Monoclinic Ca2AlNbO6 from first principles

This crystal was built from Ba2BiNbO6 (C2/m) by replacing Ba by Ca, then replacing Bi by Al.

Method
HSE06: hybrid DFT (VASP), gave the structure
r2SCAN: meta-GGA DFT (VASP), relaxed for itself
SevenNet-0: machine-learned potential, relaxed for itself

Computing times, on virtual CPUs of a shared Intel Xeon server
Method | k-points | One run
HSE06 (VASP) | 3×3×3 | not given
r2SCAN (VASP) | 5×5×5 | not given
SCAN (GPAW) | 5×5×5 | 20 min on 2 CPUs
TASK (GPAW) | 5×5×5 | 16 min on 2 CPUs
r2SCANh (VASP) | 3×3×3 | not given
HSE06+BSE (VASP) | 5×5×5 | not given
SevenNet-0 | n/a | under 1 s on 1 CPU
One run is the wall time to compute the 10-atom cell from scratch, at fixed geometry with those k-points, plus any analysis of its bands, orbitals and charges, which differs between methods. Semilocal runs correct the energies, forces and stresses of HSE06 (VASP) for a coarse k-mesh, and a single run's time leaves them out. The time of a method with +BSE in its name includes its semilocal bands and screening, but not the run whose gap it borrows.

The HSE06 k-mesh is coarse, which can put its gap about 0.05 eV off.

Properties
Property | HSE06 | r2SCAN | SevenNet-0
Band gap (eV) | 4.89 | 3.73 | n/a
Formation energy (eV/atom) | −3.144 | −3.330 | −2.980
Volume per atom (Å³) | 11.07 | 11.12 | 11.49
Bulk modulus (GPa) | n/a | n/a | 167
Harmonic-mean electron mass (m_e) | 1.107 | 1.193 | n/a
Harmonic-mean hole mass (m_e) | n/a | 1.85 | n/a

In HSE06 the gap is indirect; the conduction edge is mainly Nb d. Excitons were added by the Bethe-Salpeter equation (HSE06+BSE, in VASP), on r2SCAN bands moved rigidly to the gap of HSE06. In tests, such excitons' binding energies lay 10 to 90% above those of published calculations. The ions are held still. In a polar crystal their screening weakens the real binding, at times severalfold if it is well under 1 eV. The equation's k-mesh and limited bands can put its refractive index 5% off, or 10% near the absorption edge. HSE06's gap is often 1 to 3 eV too narrow in a wide-gap crystal, and about 1 eV in a thin film, which puts the excitons too low by as much, and an index up to 15% too high. In HSE06+BSE, the lowest direct exciton's binding energy is 1.02 eV and the mean refractive index at 589 nm is 2.13. The binding energy counts from the smallest direct gap, and that exciton is dark or weak.

Experiment
A sample of this composition has been made, with a cell that fits P21/c (Barnes et al., 2006).

Stability
At 0 K, SevenNet-0 finds it unstable, with imaginary vibration in a supercell of 80 atoms (down to 105i cm⁻¹).

Structure
The crystal is monoclinic (C2/m). Its primitive cell in POSCAR format:
Ca2AlNbO6
1.0
-2.699 -2.6334 3.8534
2.699 -2.6334 3.8534
0 5.4005 -0.1184
O Nb Ca Al
6 1 2 1
Direct
0.2463 0.2463 0.1708
0.7537 0.7537 0.8292
0.7943 0.2862 0.2857
0.2057 0.7138 0.7143
0.7138 0.2057 0.7143
0.2862 0.7943 0.2857
0.5 0.5 0.5
0.2511 0.2511 0.7412
0.7489 0.7489 0.2588
0 0 0